Relaxed structures: Ba2SrZr3O9

In Ba2SrZr3O9, one Ba atom in 4 was replaced by Cs or La. All runs used one cell of 30 atoms, in which the atoms and the lattice relaxed.

Cs substituting for Ba in Ba2SrZr3O9 (P-3m1), 1 in 4, relaxed in PBE (VASP):
30
Lattice="4.2329 -4.2329 0 -4.2329 0 -4.2329 8.4376 8.4376 -8.4376" pbc="T T T"
Zr 8.454 4.222 -12.383
O 4.205 4.205 -10.256
Ba 6.339 6.339 -10.268
Ba 6.317 2.084 -10.245
O 8.441 4.208 -10.247
O 4.232 2.109 -8.16
O 2.109 4.232 -8.16
Zr 4.212 -0.021 -8.14
O 8.437 2.095 -8.133
Zr 4.21 4.21 -8.138
O 6.328 4.205 -8.133
Zr 8.44 4.207 -8.136
O 10.551 4.208 -8.136
O 8.441 6.319 -8.136
Cs 2.115 -2.117 -6.044
O -0.027 -0.027 -6.038
O 4.32 0.087 -6.047
Sr 6.258 2.025 -5.953
Ba 2.099 2.099 -6.027
O 4.232 4.232 -6.037
O 6.352 0.087 -4.015
O 4.32 2.119 -4.015
O -0.068 -2.127 -3.86
O 4.206 -2.123 -3.901
O -2.127 -0.068 -3.86
Zr -0.001 -0.001 -3.927
O 2.11 -0.027 -3.901
Zr 4.208 -0.025 -3.903
Sr 2.147 -2.086 -1.842
O -0.068 -0.068 -1.801

La substituting for Ba in Ba2SrZr3O9 (P-3m1), 1 in 4, relaxed in PBE (VASP):
30
Lattice="4.209 -4.209 0 -4.209 0 -4.209 8.422 8.422 -8.422" pbc="T T T"
Zr 8.406 4.197 -12.312
Ba 6.269 2.06 -10.175
O 4.223 4.223 -10.232
O 8.483 4.274 -10.242
Ba 6.283 6.283 -10.189
O 10.545 4.274 -8.18
O 8.483 6.336 -8.18
Zr 4.19 -0.019 -8.096
O 4.216 2.107 -8.122
O 8.432 2.117 -8.129
O 2.107 4.216 -8.122
Zr 4.196 4.196 -8.101
O 6.326 4.223 -8.129
Zr 8.412 4.203 -8.109
O -0.012 -0.012 -6.014
O 4.217 0.008 -6.009
Ba 2.108 2.108 -6.014
Sr 6.279 2.07 -5.976
O 4.216 4.216 -6.013
La 1.926 -2.283 -5.832
O 0.106 -2.093 -4.012
O -2.093 0.106 -4.012
O 4.197 -2.101 -3.894
Zr 0.02 0.02 -3.926
O 2.108 -0.012 -3.894
Zr 4.212 0.003 -3.908
O 6.312 0.008 -3.914
O 4.217 2.103 -3.914
O 0.106 0.106 -1.813
Sr 2.052 -2.157 -1.749
